Relaxed structures: K4Na2AsBi

In K4Na2AsBi, one As atom in 4 was replaced by S, Se or Te. All runs used one cell of 32 atoms, in which the atoms and the lattice relaxed.

K4Na2AsBi (P-6m2), relaxed in r2SCAN (VASP):
{"group": "P-6m2", "cell": {"a": 5.53, "c": 10.83}, "sites": [["As", "1d", "1/3", "2/3", 0.5], ["Bi", "1a", 0, 0, 0], ["K", "2g", 0, 0, 0.3436], ["K", "2h", "1/3", "2/3", 0.1735], ["Na", "1e", "2/3", "1/3", 0], ["Na", "1f", "2/3", "1/3", 0.5]]}

K4Na2AsBi (P-6m2), relaxed in SOGGA (VASP):
{"group": "P-6m2", "cell": {"a": 5.499, "c": 10.749}, "sites": [["As", "1d", "1/3", "2/3", 0.5], ["Bi", "1a", 0, 0, 0], ["K", "2g", 0, 0, 0.3432], ["K", "2h", "1/3", "2/3", 0.1756], ["Na", "1e", "2/3", "1/3", 0], ["Na", "1f", "2/3", "1/3", 0.5]]}

S substituting for As in K4Na2AsBi (P-6m2), 1 in 4, spin-polarized, relaxed in r2SCAN (VASP):
{"group": "P-6m2", "cell": {"a": 11.08, "c": 10.857}, "sites": [["As", "3k", 0.0001, 0.5001, 0.5], ["Bi", "1c", "1/3", "2/3", 0], ["Bi", "3j", 0.332, 0.166, 0], ["K", "2g", 0, 0, 0.175], ["K", "2h", "1/3", "2/3", 0.34], ["K", "6n", 0.0015, 0.5007, 0.1724], ["K", "6n", 0.3351, 0.1676, 0.3423], ["Na", "1e", "2/3", "1/3", 0], ["Na", "1f", "2/3", "1/3", 0.5], ["Na", "3j", 0.1666, 0.3332, 0], ["Na", "3k", 0.1718, 0.3436, 0.5], ["S", "1b", 0, 0, 0.5]]}

S substituting for As in K4Na2AsBi (P-6m2), 1 in 4, spin-polarized, relaxed in PBEsol (VASP):
{"group": "P-6m2", "cell": {"a": 11.037, "c": 10.745}, "sites": [["As", "3k", 0.5, 0, 0.5], ["Bi", "1c", "1/3", "2/3", 0], ["Bi", "3j", 0.3319, 0.1659, 0], ["K", "2g", 0, 0, 0.1754], ["K", "2h", "1/3", "2/3", 0.3398], ["K", "6n", 0.0015, 0.5008, 0.1723], ["K", "6n", 0.3369, 0.1685, 0.3409], ["Na", "1e", "2/3", "1/3", 0], ["Na", "1f", "2/3", "1/3", 0.5], ["Na", "3j", 0.1668, 0.3336, 0], ["Na", "3k", 0.1706, 0.3412, 0.5], ["S", "1b", 0, 0, 0.5]]}

S substituting for As in K4Na2AsBi (P-6m2), 1 in 4, spin-polarized, relaxed in SOGGA (VASP):
{"group": "P-6m2", "cell": {"a": 11.022, "c": 10.729}, "sites": [["As", "3k", 0.5, 0.0001, 0.5], ["Bi", "1c", "1/3", "2/3", 0], ["Bi", "3j", 0.332, 0.166, 0], ["K", "2g", 0, 0, 0.1759], ["K", "2h", "1/3", "2/3", 0.3399], ["K", "6n", 0.0016, 0.5008, 0.1727], ["K", "6n", 0.3371, 0.1685, 0.3408], ["Na", "1e", "2/3", "1/3", 0], ["Na", "1f", "2/3", "1/3", 0.5], ["Na", "3j", 0.1668, 0.3335, 0], ["Na", "3k", 0.1702, 0.3404, 0.5], ["S", "1b", 0, 0, 0.5]]}

Se substituting for As in K4Na2AsBi (P-6m2), 1 in 4, spin-polarized, relaxed in r2SCAN (VASP):
{"group": "P-6m2", "cell": {"a": 11.106, "c": 10.893}, "sites": [["As", "3k", 0.5, 0, 0.5], ["Bi", "1c", "1/3", "2/3", 0], ["Bi", "3j", 0.3321, 0.1661, 0], ["K", "2g", 0, 0, 0.172], ["K", "2h", "1/3", "2/3", 0.3397], ["K", "6n", 0.0017, 0.5009, 0.1719], ["K", "6n", 0.3385, 0.1693, 0.3414], ["Na", "1e", "2/3", "1/3", 0], ["Na", "1f", "2/3", "1/3", 0.5], ["Na", "3j", 0.1669, 0.3337, 0], ["Na", "3k", 0.1728, 0.3457, 0.5], ["Se", "1b", 0, 0, 0.5]]}

Se substituting for As in K4Na2AsBi (P-6m2), 1 in 4, spin-polarized, relaxed in PBEsol (VASP):
{"group": "P-6m2", "cell": {"a": 11.066, "c": 10.789}, "sites": [["As", "3k", 0, 0.5, 0.5], ["Bi", "1c", "1/3", "2/3", 0], ["Bi", "3j", 0.3321, 0.1661, 0], ["K", "2g", 0, 0, 0.1721], ["K", "2h", "1/3", "2/3", 0.339], ["K", "6n", 0.0016, 0.5008, 0.1718], ["K", "6n", 0.3392, 0.1696, 0.3404], ["Na", "1e", "2/3", "1/3", 0], ["Na", "1f", "2/3", "1/3", 0.5], ["Na", "3j", 0.1669, 0.3338, 0], ["Na", "3k", 0.1726, 0.3451, 0.5], ["Se", "1b", 0, 0, 0.5]]}

Se substituting for As in K4Na2AsBi (P-6m2), 1 in 4, spin-polarized, relaxed in SOGGA (VASP):
{"group": "P-6m2", "cell": {"a": 11.052, "c": 10.77}, "sites": [["As", "3k", 0.1667, 0.3334, 0.5], ["Bi", "1c", "1/3", "2/3", 0], ["Bi", "3j", 0.3345, 0.1673, 0], ["K", "2h", "1/3", "2/3", 0.3389], ["K", "2i", "2/3", "1/3", 0.1726], ["K", "6n", 0.1675, 0.3349, 0.1722], ["K", "6n", 0.3276, 0.1638, 0.3403], ["Na", "1a", 0, 0, 0], ["Na", "1b", 0, 0, 0.5], ["Na", "3j", 0.0005, 0.5003, 0], ["Na", "3k", 0.0117, 0.5059, 0.5], ["Se", "1f", "2/3", "1/3", 0.5]]}

Te substituting for As in K4Na2AsBi (P-6m2), 1 in 4, spin-polarized, relaxed in r2SCAN (VASP):
{"group": "P-6m2", "cell": {"a": 11.168, "c": 10.978}, "sites": [["As", "3k", 0.1668, 0.3337, 0.5], ["Bi", "1c", "1/3", "2/3", 0], ["Bi", "3j", 0.3335, 0.1668, 0], ["K", "2h", "1/3", "2/3", 0.337], ["K", "2i", "2/3", "1/3", 0.1658], ["K", "6n", 0.1675, 0.3351, 0.1707], ["K", "6n", 0.3211, 0.1606, 0.3399], ["Na", "1a", 0, 0, 0], ["Na", "1b", 0, 0, 0.5], ["Na", "3j", 0.0013, 0.5007, 0], ["Na", "3k", 0.0219, 0.5109, 0.5], ["Te", "1f", "2/3", "1/3", 0.5]]}

Te substituting for As in K4Na2AsBi (P-6m2), 1 in 4, spin-polarized, relaxed in PBEsol (VASP):
{"group": "P-6m2", "cell": {"a": 11.127, "c": 10.864}, "sites": [["As", "3k", 0.1667, 0.3333, 0.5], ["Bi", "1c", "1/3", "2/3", 0], ["Bi", "3j", 0.3336, 0.1668, 0], ["K", "2h", "1/3", "2/3", 0.3368], ["K", "2i", "2/3", "1/3", 0.1664], ["K", "6n", 0.1677, 0.3354, 0.1709], ["K", "6n", 0.3216, 0.1608, 0.3392], ["Na", "1a", 0, 0, 0], ["Na", "1b", 0, 0, 0.5], ["Na", "3j", 0.001, 0.5005, 0], ["Na", "3k", 0.0205, 0.5102, 0.5], ["Te", "1f", "2/3", "1/3", 0.5]]}

Te substituting for As in K4Na2AsBi (P-6m2), 1 in 4, spin-polarized, relaxed in SOGGA (VASP):
{"group": "P-6m2", "cell": {"a": 11.112, "c": 10.848}, "sites": [["As", "3k", 0.5, 0, 0.5], ["Bi", "1c", "1/3", "2/3", 0], ["Bi", "3j", 0.3331, 0.1665, 0], ["K", "2g", 0, 0, 0.1668], ["K", "2h", "1/3", "2/3", 0.3369], ["K", "6n", 0.0021, 0.5011, 0.1712], ["K", "6n", 0.3449, 0.1725, 0.3391], ["Na", "1e", "2/3", "1/3", 0], ["Na", "1f", "2/3", "1/3", 0.5], ["Na", "3j", 0.1672, 0.3343, 0], ["Na", "3k", 0.1766, 0.3533, 0.5], ["Te", "1b", 0, 0, 0.5]]}
